Magnetic moments of La2MnSi3 (P6/mmm)

The starting structure is that of La2RhSi3 (P63/mmc), with Rh replaced by Mn.

Method
VASP relaxed the atoms and the lattice in PBE, with PBE PAW potentials (Si, Mn_pv, La), a 520 eV cutoff, Gaussian smearing of 0.1 eV and 4×4×3 k-points along the computed cell's own vectors. The spins are collinear and spin–orbit coupling is left out, so no moment has an orbital part. An atom's moment is the part within a sphere round it, so the atoms' moments needn't add up to the cell's. In a test, such moments on V to Ni lay typically 0.2 to 0.4 μB from measured ordered moments. In a test, a search of spin orders like the one below ended with antiparallel spins for three in four known antiferromagnets, and with parallel ones for seven in eight ferromagnets.

Computing times, on virtual CPUs of a shared server
Method | k-points | Work | Runs | Total CPU time
PBE (VASP) | 4×4×3 | 1 cell of 24 atoms, relaxed | 7 | 3.9 h
A total includes any relaxation, mostly from another method's geometry, and further runs for band edges, spin states, other properties or references, whose cells and meshes can differ.

The PBE formation energy is against the pure elements, each relaxed by the same method, and has no fitted corrections. In a test on known compounds, such values lay typically 0.05 eV per atom from measured enthalpies, and over 0.18 in one case of ten. It doesn't show whether the crystal is stable against other compounds.

Results
Net spin moment of the 24-atom cell: PBE gives 0.00 μB
Formation energy: PBE gives −0.627 eV/atom
Volume: PBE gives 21.82 Å³ per atom

In PBE the state given has antiparallel spins that cancel, and no gap or one of under 0.1 eV. Its spins started with sizes of 4 μB on Mn. The crystal was first relaxed from a start with parallel spins, and two other patterns of signs were then tried at that geometry. The lower lay 1 meV per atom of Mn below the first state, so it was relaxed in its turn and is the one given. The first had parallel spins, with a net moment of 10.35 μB for this cell. So small a difference leaves the true order open. The relaxation kept the symmetry of the atoms and their starting spins. Any distortions of under 0.02 Å were then averaged out. The crystal started in the space group P63/mmc and ended in P6/mmm. That change may belong to this one state at 0 K, and need not be seen in a sample.

Structure
The crystal is hexagonal (P6/mmm). Its 24-atom cell in POSCAR format:
La2MnSi3
1.0
8.3269 0 0
-4.1635 7.2113 0
0 0 8.7218
Si Mn La
12 4 8
Direct
0.8328 0.6656 0
0.3344 0.1672 0
0.8328 0.1672 0
0.1672 0.3344 0
0.6656 0.8328 0
0.1672 0.8328 0
0.1672 0.3344 0.5
0.6656 0.8328 0.5
0.1672 0.8328 0.5
0.8328 0.6656 0.5
0.3344 0.1672 0.5
0.8328 0.1672 0.5
0.6667 0.3333 0
0.3333 0.6667 0
0.3333 0.6667 0.5
0.6667 0.3333 0.5
0 0 0.75
0 0 0.25
0.5 0 0.75
0 0.5 0.75
0.5 0.5 0.75
0.5 0 0.25
0 0.5 0.25
0.5 0.5 0.25

Spin moments in μB, in the same order of atoms:
PBE: −0.03 −0.03 −0.03 0.03 0.03 0.03 0.03 0.03 0.03 −0.03 −0.03 −0.03 2.99 −2.98 −2.98 2.99 0.00 0.00 0.00 0.00 0.00 0.00 0.00 0.00